Relaxed structures: MgCdSn2O6

In MgCdSn2O6, one Sn atom in 8 (site 1 of 2) was replaced by In, Ta or Bi. All runs used one cell of 40 atoms, in which the atoms and the lattice relaxed.

In substituting for Sn (site 1 of 2) in MgCdSn2O6 (R3), 1 in 8, spin-polarized, relaxed in r2SCAN:
{"group": "R3", "cell": {"a": 10.796, "c": 14.432}, "sites": [["Cd", "3a", 0, 0, 0.6396], ["Cd", "9b", 0.1672, 0.8327, 0.9632], ["In", "3a", 0, 0, 0.8528], ["Mg", "3a", 0, 0, 0.3575], ["Mg", "9b", 0.1675, 0.8324, 0.6905], ["O", "9b", 0.0004, 0.8407, 0.754], ["O", "9b", 0.0114, 0.3335, 0.0903], ["O", "9b", 0.0119, 0.8339, 0.0893], ["O", "9b", 0.0121, 0.6987, 0.5808], ["O", "9b", 0.0123, 0.1955, 0.5818], ["O", "9b", 0.0216, 0.1541, 0.2486], ["O", "9b", 0.168, 0.679, 0.0892], ["O", "9b", 0.1797, 0.4765, 0.5844], ["Sn", "3a", 0, 0, 0.1492], ["Sn", "9b", 0.0002, 0.5008, 0.1485], ["Sn", "9b", 0.1667, 0.3337, 0.1797]]}

In substituting for Sn (site 1 of 2) in MgCdSn2O6 (R3), 1 in 8, spin-polarized, relaxed in PBE:
{"group": "R3", "cell": {"a": 10.926, "c": 14.644}, "sites": [["Cd", "3a", 0, 0, 0.6392], ["Cd", "9b", 0.1667, 0.3342, 0.9629], ["In", "3a", 0, 0, 0.8526], ["Mg", "3a", 0, 0, 0.3581], ["Mg", "9b", 0.1676, 0.8322, 0.6909], ["O", "9b", 0.0008, 0.8406, 0.7541], ["O", "9b", 0.0112, 0.3334, 0.0902], ["O", "9b", 0.012, 0.698, 0.5808], ["O", "9b", 0.0121, 0.8341, 0.0893], ["O", "9b", 0.0123, 0.1954, 0.5816], ["O", "9b", 0.021, 0.1539, 0.2486], ["O", "9b", 0.1679, 0.6788, 0.0891], ["O", "9b", 0.18, 0.4767, 0.5846], ["Sn", "3a", 0, 0, 0.1493], ["Sn", "9b", 0.166, 0.8326, 0.4819], ["Sn", "9b", 0.1667, 0.3338, 0.1796]]}

Ta substituting for Sn (site 1 of 2) in MgCdSn2O6 (R3), 1 in 8, relaxed in r2SCAN:
{"group": "R3", "cell": {"a": 10.804, "c": 14.433}, "sites": [["Cd", "3a", 0, 0, 0.6258], ["Cd", "9b", 0.1669, 0.3343, 0.9649], ["Mg", "3a", 0, 0, 0.356], ["Mg", "9b", 0.0032, 0.5029, 0.3579], ["O", "9b", 0.0034, 0.3453, 0.7573], ["O", "9b", 0.0101, 0.8307, 0.0895], ["O", "9b", 0.0142, 0.2036, 0.5831], ["O", "9b", 0.0154, 0.7013, 0.5821], ["O", "9b", 0.0202, 0.153, 0.2491], ["O", "9b", 0.1514, 0.1506, 0.7578], ["O", "9b", 0.1699, 0.032, 0.9137], ["O", "9b", 0.1704, 0.6809, 0.0904], ["Sn", "3a", 0, 0, 0.1478], ["Sn", "9b", 0.0012, 0.5008, 0.8479], ["Sn", "9b", 0.003, 0.5016, 0.1472], ["Ta", "3a", 0, 0, 0.848]]}

Ta substituting for Sn (site 1 of 2) in MgCdSn2O6 (R3), 1 in 8, relaxed in PBE:
{"group": "R3", "cell": {"a": 10.926, "c": 14.666}, "sites": [["Cd", "3a", 0, 0, 0.6252], ["Cd", "9b", 0.1668, 0.3341, 0.9652], ["Mg", "3a", 0, 0, 0.3563], ["Mg", "9b", 0.0041, 0.5035, 0.3586], ["O", "9b", 0.0031, 0.3449, 0.7572], ["O", "9b", 0.0099, 0.8305, 0.0893], ["O", "9b", 0.0145, 0.2035, 0.5832], ["O", "9b", 0.0157, 0.7011, 0.5821], ["O", "9b", 0.0194, 0.1529, 0.249], ["O", "9b", 0.1509, 0.1501, 0.7579], ["O", "9b", 0.1683, 0.0308, 0.913], ["O", "9b", 0.17, 0.6805, 0.0903], ["Sn", "3a", 0, 0, 0.1479], ["Sn", "9b", 0.0012, 0.5008, 0.8478], ["Sn", "9b", 0.0026, 0.5015, 0.1475], ["Ta", "3a", 0, 0, 0.8474]]}

Bi substituting for Sn (site 1 of 2) in MgCdSn2O6 (R3), 1 in 8, spin-polarized, relaxed in r2SCAN:
{"group": "R3", "cell": {"a": 10.856, "c": 14.47}, "sites": [["Bi", "3a", 0, 0, 0.8541], ["Cd", "3a", 0, 0, 0.6326], ["Cd", "9b", 0.1676, 0.8288, 0.9642], ["Mg", "3a", 0, 0, 0.3571], ["Mg", "9b", 0.0006, 0.4999, 0.358], ["O", "9b", 0, 0.3451, 0.7571], ["O", "9b", 0.0106, 0.1952, 0.5809], ["O", "9b", 0.0115, 0.8339, 0.0893], ["O", "9b", 0.0129, 0.6997, 0.5803], ["O", "9b", 0.0225, 0.1537, 0.2486], ["O", "9b", 0.1643, 0.1598, 0.7539], ["O", "9b", 0.1697, 0.6806, 0.089], ["O", "9b", 0.173, 0.4714, 0.5857], ["Sn", "3a", 0, 0, 0.1491], ["Sn", "9b", 0.0005, 0.5003, 0.8466], ["Sn", "9b", 0.0059, 0.5025, 0.1488]]}

Bi substituting for Sn (site 1 of 2) in MgCdSn2O6 (R3), 1 in 8, spin-polarized, relaxed in PBE:
{"group": "R3", "cell": {"a": 10.984, "c": 14.692}, "sites": [["Bi", "3a", 0, 0, 0.8529], ["Cd", "3a", 0, 0, 0.6314], ["Cd", "9b", 0.1677, 0.8293, 0.9639], ["Mg", "3a", 0, 0, 0.3575], ["Mg", "9b", 0.1663, 0.3334, 0.6919], ["O", "9b", 0.0108, 0.1953, 0.5809], ["O", "9b", 0.0113, 0.3334, 0.0905], ["O", "9b", 0.0116, 0.834, 0.0894], ["O", "9b", 0.0127, 0.6992, 0.5803], ["O", "9b", 0.0218, 0.1535, 0.2486], ["O", "9b", 0.1643, 0.1602, 0.7538], ["O", "9b", 0.1697, 0.6805, 0.089], ["O", "9b", 0.1738, 0.4719, 0.586], ["Sn", "3a", 0, 0, 0.1493], ["Sn", "9b", 0.0006, 0.5001, 0.8465], ["Sn", "9b", 0.0058, 0.5027, 0.1489]]}
